Relaxed structures: CrFeAs

In CrFeAs, one Cr atom in 9 was replaced by Ni, Nb or W. All runs used one cell of 27 atoms, in which the atoms and the lattice relaxed.

CrFeAs (P-62m), spin-polarized, not the ground state, relaxed in PBEsol:
{"group": "P-62m", "cell": {"a": 5.915, "c": 3.624}, "sites": [["As", "1b", 0, 0, 0.5], ["As", "2c", "1/3", "2/3", 0], ["Cr", "3g", 0, 0.4143, 0.5], ["Fe", "3f", 0, 0.753, 0]]}

Ni substituting for Cr in CrFeAs (P-62m), 1 in 9, spin-polarized, not the ground state, relaxed in PBEsol:
27
Lattice="5.9405 0 3.5879 -2.9721 5.1462 3.5909 -2.9721 -5.1462 3.5909" pbc="T T T"
Fe 0.727 -1.287 1.808
Fe -1.457 0 1.767
Fe 0.727 1.287 1.808
Cr -1.3 -2.101 3.616
As -0.017 0 3.6
Cr 2.459 0 3.56
Cr -1.3 2.101 3.616
As 0.009 -3.44 5.342
As 0.009 3.44 5.342
As -2.996 -1.702 5.433
As 2.978 -1.694 5.373
Fe 0.747 -1.267 5.386
Fe -1.487 0 5.41
Fe 0.747 1.267 5.386
As -2.996 1.702 5.433
As 2.978 1.694 5.373
Cr 1.769 -3.012 7.176
Cr -1.172 -2.18 7.159
As -5.903 0 7.173
Ni -3.528 0 7.192
As -0.006 0 7.185
Cr 2.454 0 7.188
Cr -1.172 2.18 7.159
Cr 1.769 3.012 7.176
Fe 0.718 -1.294 8.96
Fe -1.471 0 8.995
Fe 0.718 1.294 8.96

Nb substituting for Cr in CrFeAs (P-62m), 1 in 9, spin-polarized, not the ground state, relaxed in PBEsol:
27
Lattice="5.9349 0 3.6442 -2.9669 5.1548 3.6433 -2.9669 -5.1548 3.6433" pbc="T T T"
Fe 0.734 -1.271 1.816
Fe -1.47 0 1.832
Fe 0.734 1.271 1.816
Cr -1.19 -2.164 3.632
As 0.012 0 3.633
Cr 2.458 0 3.646
As 5.878 0 3.645
Cr -1.19 2.164 3.632
As -2.95 -1.743 5.397
Fe -1.458 0 5.425
As -2.95 1.743 5.397
As 2.978 -1.724 5.452
Fe 0.747 -1.254 5.473
Fe 0.747 1.254 5.473
As 2.978 1.724 5.452
As 0 -3.386 5.552
As 0 3.386 5.552
Cr 1.77 -3.003 7.286
Cr -1.304 -2.098 7.301
Nb -3.432 0 7.3
As -0.026 0 7.293
Cr 2.436 0 7.279
Cr -1.304 2.098 7.301
Cr 1.77 3.003 7.286
Fe 0.731 -1.275 9.103
Fe -1.482 0 9.131
Fe 0.731 1.275 9.103

W substituting for Cr in CrFeAs (P-62m), 1 in 9, spin-polarized, not the ground state, relaxed in PBEsol:
27
Lattice="5.9334 0 3.6441 -2.9666 5.1293 3.6439 -2.9666 -5.1293 3.6439" pbc="T T T"
Fe 0.735 -1.269 1.823
Fe -1.468 0 1.825
Fe 0.735 1.269 1.823
Cr -1.204 -2.171 3.633
As -0.004 0 3.637
As 5.909 0 3.646
Cr -1.204 2.171 3.633
Cr 2.447 0 3.661
As -2.955 -1.719 5.406
As 2.973 -1.721 5.438
Fe -1.462 0 5.445
As -2.955 1.719 5.406
As 2.973 1.721 5.438
Fe 0.74 -1.259 5.466
Fe 0.74 1.259 5.466
As -0.007 -3.389 5.557
As -0.007 3.389 5.557
Cr 1.781 -2.991 7.284
Cr -1.316 -2.045 7.305
W -3.446 0 7.304
As 0.01 0 7.29
Cr 2.455 0 7.256
Cr -1.316 2.045 7.305
Cr 1.781 2.991 7.284
Fe 0.739 -1.265 9.108
Fe -1.476 0 9.12
Fe 0.739 1.265 9.108
